Computed properties of TaPtSe3Te (P3m1)

The starting structure is that of PtSe2 (P-3m1), with 1/4 of the Se replaced by Te and 1/2 of the Pt replaced by Ta in one ordered arrangement.

How was it computed?
We optimised the atoms and lattice with plane-wave r2SCAN+D3(BJ) in our DFT code, keeping the symmetry. We then ran the hybrid HSE06+D3(BJ) (our DFT code) and the hybrid HISS (our DFT code) on the result. For comparison we relaxed it with rVV10 (our DFT code).

Computing times, on virtual CPUs of a shared AMD EPYC server
Method | k-points | One run
r2SCAN+D3(BJ) (our DFT code) | 12×12×3 | 69 s on 1 CPU
r2SCAN+D3(BJ) (VASP) | 12×12×3 | not given
rVV10 (our DFT code) | 12×12×3 | 50 s on 1 CPU
M11-L (VASP) | 12×12×3 | not given
LAK (VASP) | 12×12×3 | not given
HISS (our DFT code) | 11×11×3 | 82 s on 8 CPUs
HSE06+D3(BJ) (our DFT code) | 11×11×3 | 60 s on 8 CPUs
One run is the wall time to compute the 6-atom cell from scratch, at fixed geometry with those k-points, plus any analysis of its bands, orbitals and charges, which differs between methods.

HSE06+D3(BJ) tends to make a metal's bands too wide and its moments too large, so a GGA is often nearer to measurement. HISS tends to make a metal's bands too wide and its moments too large, so a GGA is often nearer to measurement. HISS is a doubly range-separated hybrid on PBE, with exact exchange only at middle range. The density of states is a broadened average over interpolated bands, and can be 20% or more from the value at the Fermi level itself. The k-mesh alone can make changes of about 3% in the density of states, so its trend here is hardly resolved.

Where are the atoms?
The crystal is trigonal, P3m1 (No. 156), with a = 3.655 Å, c = 12.129 Å. Its sites are Se 1c (2/3, 1/3, 0.3975), 1c (2/3, 1/3, 0.8577), 1b (1/3, 2/3, 0.6180); Te 1b (1/3, 2/3, 0.1352); Ta 1a (0, 0, 0.9839); Pt 1a (0, 0, 0.5078).

What does the calculation predict?
Property | Method and value
Formation energy (eV/atom) | r2SCAN+D3(BJ) gives −0.528, rVV10 gives −0.392
Volume per atom (Å³) | r2SCAN+D3(BJ) gives 23.39, rVV10 gives 24.27
Density of states within 0.4 eV of E_F (states/eV per atom) | r2SCAN+D3(BJ) gives 0.34, HSE06+D3(BJ) gives 0.28, rVV10 gives 0.40, HISS gives 0.27

It has no band gap in r2SCAN+D3(BJ), and the states at the Fermi level are mainly Ta d. It has none in HISS or HSE06+D3(BJ) either.